Relaxed structures from a DFT study of Sn on Al's site in AlF3 (R-3c)

They can include metastable forms and reference structures, such as a clean host or a free molecule. Learned potentials proposed many of the starting structures, and made any amorphous part.

A periodic cell (Al15F48Sn, charge -1), relaxed in HSE06:
64
Lattice="-4.884 -8.4593 0 -9.768 0 0 -4.884 -2.8198 -8.323" pbc="T T T"
Al -12.149 -7.075 -8.313
Al -7.331 -6.983 -8.313
Al -9.82 -2.856 -8.314
Sn -4.886 -2.823 -7.962
F -14.327 -9.909 -7.264
F -11.083 -8.19 -7.339
F -16.067 -8.014 -7.265
F -13.557 -7.455 -7.264
F -6.899 -5.501 -7.342
F -11.319 -3.225 -7.341
F -8.791 -9.411 -7.203
F -8.741 -7.082 -7.185
F -11.527 -5.806 -7.185
F -13.522 -4.608 -7.201
F -9.03 -4.031 -7.188
F -6.996 -2.9 -7.199
Al -14.651 -8.459 -6.259
Al -9.677 -8.331 -6.203
Al -12.143 -4.372 -6.204
Al -7.481 -4.214 -6.204
F -10.761 -9.534 -5.273
F -5.896 -4.551 -5.275
F -12.644 -2.83 -5.277
F -15.71 -9.476 -5.228
F -13.24 -8.869 -5.229
F -15 -7.032 -5.229
F -10.251 -7.018 -5.145
F -8.331 -5.367 -5.147
F -10.72 -4.53 -5.146
F -8.362 -8.67 -4.998
F -13.094 -5.339 -4.997
F -7.845 -2.907 -4.997
Al -12.193 -9.859 -4.169
Al -4.9 -5.63 -4.17
Al -12.209 -1.429 -4.171
Al -9.767 -5.639 -4.099
F -11.75 -8.385 -3.243
F -6.398 -5.983 -3.244
F -11.155 -2.551 -3.245
F -6.903 -8.512 -3.071
F -13.687 -6.686 -3.07
F -8.798 -6.74 -3.08
F -11.206 -5.928 -3.081
F -9.297 -4.249 -3.081
F -4.524 -4.227 -3.13
F -6.283 -2.43 -3.131
F -3.847 -1.805 -3.134
F -8.714 -1.722 -3.071
Al -7.336 -7.06 -2.083
Al -12.213 -7.034 -2.082
Al -9.752 -2.825 -2.084
Al -4.884 -2.819 -2.091
F -13.065 -8.211 -1.163
F -5.888 -7.211 -1.168
F -10.347 -1.497 -1.167
F -10.751 -7.375 -1.056
F -7.767 -5.623 -1.055
F -10.779 -3.917 -1.056
F -5.883 -3.898 -1.076
F -3.447 -3.145 -1.078
F -5.319 -1.41 -1.081
F -8.37 -8.129 -1.018
F -12.624 -5.602 -1.018
F -8.307 -3.185 -1.019

A periodic cell (Al15F48Sn, charge +1), relaxed in DD-RSH-CAM:
64
Lattice="-4.884 -8.4593 0 -9.768 0 0 -4.884 -2.8198 -8.323" pbc="T T T"
Sn -4.883 -2.819 -8.322
F -14.41 -9.879 -7.28
F -16.001 -7.958 -7.278
F -11.088 -8.05 -7.337
F -13.542 -7.541 -7.281
F -7.021 -5.579 -7.337
F -11.194 -3.293 -7.34
F -9.305 -9.804 -7.2
F -8.671 -7.448 -7.223
F -11.88 -5.685 -7.222
F -13.603 -3.959 -7.202
F -8.748 -3.787 -7.222
F -6.392 -3.158 -7.203
Al -14.65 -8.46 -6.242
Al -9.769 -8.38 -6.185
Al -12.137 -4.266 -6.185
Al -7.391 -4.272 -6.185
F -10.858 -9.435 -5.259
F -5.931 -4.688 -5.261
F -12.507 -2.795 -5.26
F -15.757 -9.374 -5.203
F -13.303 -8.963 -5.206
F -14.885 -7.042 -5.204
F -10.161 -7.013 -5.191
F -8.377 -5.294 -5.188
F -10.758 -4.609 -5.19
F -8.431 -8.852 -5.123
F -13.214 -5.186 -5.12
F -7.647 -2.877 -5.123
Al -14.65 -5.64 -4.163
Al -9.766 -5.64 -4.163
Al -12.208 -1.41 -4.163
Al -7.324 -1.41 -4.163
F -11.884 -8.402 -3.202
F -6.318 -6.093 -3.206
F -11.1 -2.427 -3.203
F -7.024 -8.484 -3.065
F -8.774 -6.67 -3.136
F -13.6 -6.592 -3.065
F -11.155 -5.985 -3.137
F -9.37 -4.266 -3.135
F -4.646 -4.237 -3.121
F -6.229 -2.316 -3.119
F -3.775 -1.905 -3.123
F -8.674 -1.844 -3.067
Al -12.141 -7.007 -2.14
Al -7.394 -7.013 -2.14
Al -9.762 -2.9 -2.141
Al -4.882 -2.82 -2.083
F -13.139 -8.121 -1.123
F -10.783 -7.492 -1.104
F -5.929 -7.32 -1.123
F -7.652 -5.595 -1.103
F -10.861 -3.831 -1.102
F -10.227 -1.475 -1.126
F -8.338 -7.986 -0.985
F -12.51 -5.7 -0.989
F -5.989 -3.738 -1.044
F -3.531 -3.321 -1.047
F -8.444 -3.23 -0.989
F -5.122 -1.4 -1.046
Al -12.208 -4.23 -0.001
Al -7.324 -4.23 -0.001
Al -4.882 0 -0.001

A periodic cell (Al15F48Sn, net moment 1 μB), relaxed in DD-RSH-CAM:
64
Lattice="-4.884 -8.4593 0 -9.768 0 0 -4.884 -2.8198 -8.323" pbc="T T T"
Al -12.206 -7.051 -8.31
Al -7.325 -7.045 -8.31
Al -9.771 -2.821 -8.31
Sn -4.88 -2.82 -8.299
F -14.414 -9.881 -7.26
F -11.08 -8.065 -7.34
F -16.002 -7.954 -7.26
F -13.54 -7.544 -7.263
F -7.011 -5.563 -7.341
F -11.213 -3.291 -7.343
F -8.669 -7.365 -7.181
F -11.811 -5.73 -7.178
F -8.824 -3.825 -7.179
F -9.163 -9.711 -7.103
F -13.597 -4.128 -7.102
F -6.545 -3.079 -7.103
Al -14.651 -8.459 -6.231
Al -9.752 -8.379 -6.169
Al -12.148 -4.282 -6.17
Al -7.402 -4.256 -6.168
F -10.863 -9.45 -5.256
F -5.919 -4.683 -5.256
F -12.518 -2.784 -5.257
F -15.765 -9.361 -5.198
F -13.31 -8.974 -5.202
F -14.872 -7.04 -5.201
F -10.184 -7.01 -5.174
F -8.37 -5.314 -5.172
F -10.747 -4.592 -5.173
F -8.433 -8.795 -5.032
F -13.167 -5.214 -5.03
F -7.7 -2.906 -5.031
Al -4.884 -5.638 -4.151
Al -7.324 -1.409 -4.15
Al -2.441 -1.411 -4.151
Al -9.768 -5.639 -4.145
F -11.837 -8.372 -3.263
F -6.366 -6.067 -3.265
F -11.1 -2.482 -3.264
F -8.787 -6.686 -3.118
F -11.164 -5.967 -3.119
F -9.352 -4.268 -3.118
F -4.663 -4.237 -3.1
F -6.223 -2.303 -3.1
F -3.768 -1.919 -3.102
F -7.02 -8.498 -3.044
F -13.616 -6.59 -3.045
F -8.667 -1.83 -3.046
Al -12.142 -7.022 -2.127
Al -7.384 -7.004 -2.128
Al -9.776 -2.893 -2.128
Al -4.884 -2.819 -2.069
F -13.026 -8.188 -1.202
F -5.929 -7.187 -1.206
F -10.345 -1.542 -1.206
F -10.727 -7.462 -1.113
F -7.706 -5.56 -1.113
F -10.865 -3.893 -1.111
F -8.327 -7.99 -0.955
F -12.521 -5.707 -0.959
F -5.991 -3.737 -1.037
F -3.531 -3.319 -1.04
F -8.449 -3.219 -0.958
F -5.123 -1.398 -1.04

A periodic cell (Al15F48Sn, charge -1), relaxed in DD-RSH-CAM:
64
Lattice="-4.884 -8.4593 0 -9.768 0 0 -4.884 -2.8198 -8.323" pbc="T T T"
Al -12.148 -7.081 -8.304
Al -7.327 -6.979 -8.304
Al -9.825 -2.856 -8.304
Sn -4.885 -2.823 -7.976
F -11.024 -8.13 -7.367
F -6.983 -5.48 -7.367
F -11.297 -3.307 -7.369
F -14.449 -9.906 -7.258
F -16.005 -7.911 -7.259
F -13.501 -7.56 -7.261
F -8.835 -9.384 -7.223
F -13.476 -4.584 -7.221
F -6.999 -2.951 -7.219
F -8.678 -7.12 -7.143
F -11.591 -5.842 -7.142
F -9.03 -3.958 -7.144
Al -14.65 -8.459 -6.253
Al -9.676 -8.33 -6.203
Al -12.143 -4.375 -6.202
Al -7.484 -4.213 -6.201
F -10.821 -9.443 -5.282
F -5.946 -4.65 -5.283
F -12.533 -2.823 -5.285
F -15.767 -9.366 -5.222
F -13.305 -8.971 -5.222
F -14.879 -7.036 -5.224
F -10.165 -7.019 -5.139
F -8.372 -5.295 -5.138
F -10.762 -4.604 -5.138
F -8.426 -8.773 -4.993
F -13.15 -5.232 -4.989
F -7.725 -2.912 -4.989
Al -12.19 -9.853 -4.173
Al -4.907 -5.63 -4.173
Al -12.205 -1.435 -4.174
Al -9.767 -5.639 -4.101
F -11.857 -8.369 -3.259
F -6.358 -6.086 -3.262
F -11.087 -2.466 -3.262
F -7.032 -8.524 -3.06
F -8.758 -6.666 -3.08
F -13.632 -6.568 -3.061
F -11.161 -6 -3.08
F -9.382 -4.252 -3.08
F -4.669 -4.228 -3.128
F -6.21 -2.302 -3.129
F -3.772 -1.931 -3.132
F -8.639 -1.826 -3.061
Al -7.343 -7.064 -2.086
Al -12.212 -7.025 -2.086
Al -9.745 -2.829 -2.088
Al -4.883 -2.819 -2.091
F -13.138 -8.122 -1.187
F -5.928 -7.319 -1.19
F -10.234 -1.477 -1.193
F -10.797 -7.481 -1.079
F -7.655 -5.61 -1.08
F -10.847 -3.825 -1.079
F -5.955 -3.78 -1.072
F -3.513 -3.266 -1.073
F -5.179 -1.407 -1.075
F -8.412 -8.023 -0.985
F -12.508 -5.618 -0.985
F -8.378 -3.274 -0.986

A periodic cell (Al15F48Sn, charge -1), relaxed in r2SCAN:
64
Lattice="-4.884 -8.4593 0 -9.768 0 0 -4.884 -2.8198 -8.323" pbc="T T T"
Al -12.148 -7.076 -8.312
Al -7.331 -6.983 -8.315
Al -9.823 -2.856 -8.316
Sn -4.885 -2.824 -7.95
F -14.321 -9.908 -7.269
F -11.085 -8.193 -7.336
F -16.068 -8.018 -7.269
F -13.561 -7.448 -7.267
F -6.896 -5.503 -7.341
F -11.32 -3.22 -7.339
F -8.767 -9.403 -7.201
F -8.737 -7.075 -7.177
F -11.52 -5.808 -7.18
F -13.526 -4.634 -7.198
F -9.038 -4.037 -7.188
F -7.019 -2.884 -7.202
Al -14.65 -8.459 -6.261
Al -9.676 -8.327 -6.201
Al -12.14 -4.374 -6.202
Al -7.486 -4.215 -6.205
F -10.752 -9.537 -5.267
F -5.897 -4.545 -5.275
F -12.651 -2.833 -5.274
F -15.706 -9.485 -5.233
F -13.233 -8.861 -5.232
F -15.012 -7.031 -5.233
F -8.332 -5.381 -5.152
F -10.262 -7.015 -5.144
F -10.71 -4.52 -5.145
F -8.356 -8.661 -5
F -13.085 -5.345 -4.993
F -7.853 -2.91 -4.997
Al -12.192 -9.858 -4.168
Al -4.901 -5.631 -4.17
Al -12.206 -1.429 -4.171
Al -9.768 -5.639 -4.096
F -6.411 -5.976 -3.251
F -11.74 -8.381 -3.242
F -11.155 -2.561 -3.247
F -6.889 -8.511 -3.074
F -8.806 -6.752 -3.08
F -13.694 -6.697 -3.072
F -11.214 -5.913 -3.079
F -9.281 -4.25 -3.081
F -4.516 -4.228 -3.128
F -6.287 -2.437 -3.129
F -3.848 -1.8 -3.133
F -8.717 -1.712 -3.071
Al -7.337 -7.061 -2.085
Al -12.215 -7.032 -2.083
Al -9.75 -2.826 -2.085
Al -4.883 -2.819 -2.089
F -13.058 -8.223 -1.159
F -5.881 -7.201 -1.165
F -10.362 -1.497 -1.166
F -10.748 -7.364 -1.057
F -7.777 -5.624 -1.058
F -10.777 -3.928 -1.065
F -5.874 -3.904 -1.069
F -3.443 -3.135 -1.076
F -5.33 -1.41 -1.081
F -8.371 -8.138 -1.025
F -12.632 -5.601 -1.019
F -8.303 -3.181 -1.02
